Trigonal GaAl3BSb5 from first principles

GaAl3BSb5 was modelled from GaAl3BAs5 (R3m; itself made from AlAs by substitution) by rearranging the Al and Ga atoms into a pattern of space group R3m, then replacing As by Sb.

Structure relaxed by r2SCAN in the program VASP. Relaxed separately: PBEsol (VASP) and the machine-learned potential PET-MAD-S 1.6.

Computing times, on virtual CPUs of a shared AMD EPYC server
Method | k-points | One run
r2SCAN (VASP) | 8×8×8 | 3.6 min on 8 CPUs
PBEsol (VASP) | 8×8×8 | 4.3 min on 2 CPUs
HSE06 (VASP) | 8×8×8 | 1.7 h on 16 CPUs
PET-MAD-S 1.6 | n/a | under 1 s on 1 CPU
One run is the wall time to compute the 10-atom cell from scratch, at fixed geometry with those k-points, plus any analysis of its bands, orbitals and charges, which differs between methods. HSE06 (VASP) takes its exact exchange from every second k-point along each axis.

The density of states is a broadened average over interpolated bands, and can be 20% or more from the value at the Fermi level itself.

data_GaAl3BSb5
_symmetry_space_group_name_H-M 'R3m'
_symmetry_Int_Tables_number 160
_cell_length_a 4.244
_cell_length_b 4.244
_cell_length_c 52.382
_cell_angle_alpha 90
_cell_angle_beta 90
_cell_angle_gamma 120
loop_
_atom_site_label
_atom_site_fract_x
_atom_site_fract_y
_atom_site_fract_z
B1 0 0 0.1989
Al1 0 0 0.999
Ga1 0 0 0.4011
Al2 0 0 0.5964
Al3 0 0 0.8033
Sb1 0 0 0.3506
Sb2 0 0 0.7523
Sb3 0 0 0.155
Sb4 0 0 0.5453
Sb5 0 0 0.9481

Formation energy (eV/atom): r2SCAN gives −0.016, PBEsol gives 0.101, PET-MAD-S 1.6 gives −0.029
Volume per atom (Å³): r2SCAN gives 27.24, PBEsol gives 26.93, PET-MAD-S 1.6 gives 27.11
Bulk modulus (GPa): PET-MAD-S 1.6 gives 55
Density of states at E_F (states/eV per atom): r2SCAN gives 0.03, PBEsol gives 0.03

It has no band gap in r2SCAN, and the states at the Fermi level are mainly Sb p.

At 0 K, PET-MAD-S 1.6 finds no imaginary vibration in a supercell of 40 atoms.